Computed properties of VMo2Si3C6 (P3m1)

This crystal was built from NbMo2Si3C6 (P3m1; itself made from SiC by substitution) by replacing Nb by V.

How was it computed?
The geometry is from r2SCAN (VASP, 520 eV cutoff) under symmetry constraints. Single-point runs followed with the hybrid HSE06 (VASP). Values from PBEsol (VASP) and the machine-learned potential PET-OMat-S follow a separate relaxation.

Computing times, on virtual CPUs of a shared Intel Xeon server
Method | k-points | One run
r2SCAN (VASP) | 11×11×2 | not given
r2SCAN (GPAW) | 11×11×2 | 2.7 min on 6 CPUs
PBEsol (VASP) | 11×11×2 | not given
TASK (VASP) | 11×11×2 | not given
HSE06 (VASP) | 10×10×2 | not given
PET-OMat-S | n/a | under 1 s on 1 CPU
One run is the wall time to compute the 12-atom cell from scratch, at fixed geometry with those k-points, plus any analysis of its bands, orbitals and charges, which differs between methods. HSE06 (VASP) takes its exact exchange from every second k-point along each axis.

The formation energy's elemental references include diamond-cubic C. HSE06 tends to make a metal's bands too wide and its moments too large, so a GGA is often nearer to measurement. The density of states is a broadened average over interpolated bands, and can be 20% or more from the value at the Fermi level itself. A review of the runs doubts the density of states, as the average over energy may be far from the value at the Fermi level itself, and can even change the other way.

What does the calculation predict?
Method | Formation energy (eV/atom) | Volume per atom (Å³) | Bulk modulus (GPa) | Density of states within 0.4 eV of E_F (states/eV per atom)
r2SCAN | 0.090 | 11.36 | n/a | 0.42
HSE06 | n/a | n/a | n/a | 0.28
PBEsol | 0.180 | 11.23 | n/a | 0.45
PET-OMat-S | 0.160 | 11.44 | 200 | n/a

It has no band gap in r2SCAN, and the states at the Fermi level are mainly Mo d and V d. It has none in HSE06 either.

What is known of its stability?
At 0 K, PET-OMat-S finds a vibration that is very soft or unstable. In r2SCAN it is unstable against its elements.

Where are the atoms?
The crystal is trigonal (P3m1). Its primitive cell in POSCAR format:
VMo2Si3C6
1.0
3.1058 0 0
-1.5529 2.6897 0
0 0 16.3122
C Si V Mo
6 3 1 2
Direct
0 0 0.8888
0 0 0.3819
0.3333 0.6667 0.7016
0.6667 0.3333 0.1957
0.6667 0.3333 0.5481
0.3333 0.6667 0.0419
0.6667 0.3333 0.666
0.3333 0.6667 0.1606
0 0 0.0057
0 0 0.4989
0.3333 0.6667 0.8316
0.6667 0.3333 0.3254